Crystal record: TiWAl2 (P4/mmm)

This crystal was derived from TiTaAl2 (P4/mmm; itself made from TiAl by substitution) by replacing Ta by W.

How was it computed?
GPAW relaxed the cell in PBE, with GPAW's PBE PAW data sets, plane waves to 550 eV, Gaussian smearing of 0.1 eV. A copy was also relaxed with the machine-learned potential PET-OMat-S.

Computing times, on virtual CPUs of a shared server
Method | k-points | One run
PBE (GPAW) | 14×14×5 | 65 s on 2 CPUs
r2SCAN+rVV10 (VASP) | 14×14×5 | not given
PET-OMat-S | n/a | under 1 s on 1 CPU
One run is the wall time to compute the 4-atom cell from scratch, at fixed geometry with those k-points, plus any analysis of its bands, orbitals and charges, which differs between methods.

A machine-learned potential finds that this structure, once disturbed, distorts and gains at least 10 meV per atom. The plasma energy is the unscreened one, from the bands' slopes on the Fermi surface, which was sampled on a fine grid of its own, and not on the k-mesh. It is not the plasmon's energy, which is shifted by transitions between bands. Among metals that have been measured, Drude fits to optical data mostly come within 10% of such values for simple and noble metals. They are up to about 40% lower for transition metals and their compounds, and lower still for strongly correlated ones. The mean over directions is a root mean square. Spin-orbit coupling can matter with W: in tests on metals with 5d elements, it lowered the plasma energy by 5% typically and 17% at most. The product ρλ of resistivity and mean free path follows from the Fermi surface alone, which was sampled on a fine grid of its own, and not on the k-mesh. It assumes one mean free path λ for all electrons, and gives neither ρ nor λ by itself. The smaller it is, the less resistivity a thin film's or wire's surfaces add. As a guide to real films it is rough: among metals that have been measured, fits to resistivity against thickness match it for some, and are larger for most, at times tenfold. The mean over directions is a harmonic one. Spin-orbit coupling can matter with W: in tests on W and Pt, it raised ρλ by 10 to 25%.

Where are the atoms?
{"space_group": "P4/mmm (No. 123)", "abc_angstrom": [2.763, 2.763, 8.293], "angles": [90, 90, 90], "sites": [["Al", "2g", 0, 0, 0.2476], ["Ti", "1d", 0.5, 0.5, 0.5], ["W", "1c", 0.5, 0.5, 0]]}

What does the calculation predict?
Property | PBE | PET-OMat-S
Formation energy (eV/atom) | −0.140 | −0.147
Volume per atom (Å³) | 15.83 | 15.83
Drude plasma energy (mean over directions), in eV | 4.89 | n/a
Resistivity times mean free path, ρλ (mean over directions), in 10⁻¹⁶ Ω m² | 10.8 | n/a

It has no band gap in PBE, and the states at the Fermi level are mainly Ti d and W d. The force field EAM disagrees on the volume per atom, giving 17.43 Å³.

What is known of its stability?
At 0 K, PBE in the program VASP finds no imaginary vibration at the zone centre, though PET-OMat-S finds almost no stiffness against one strain.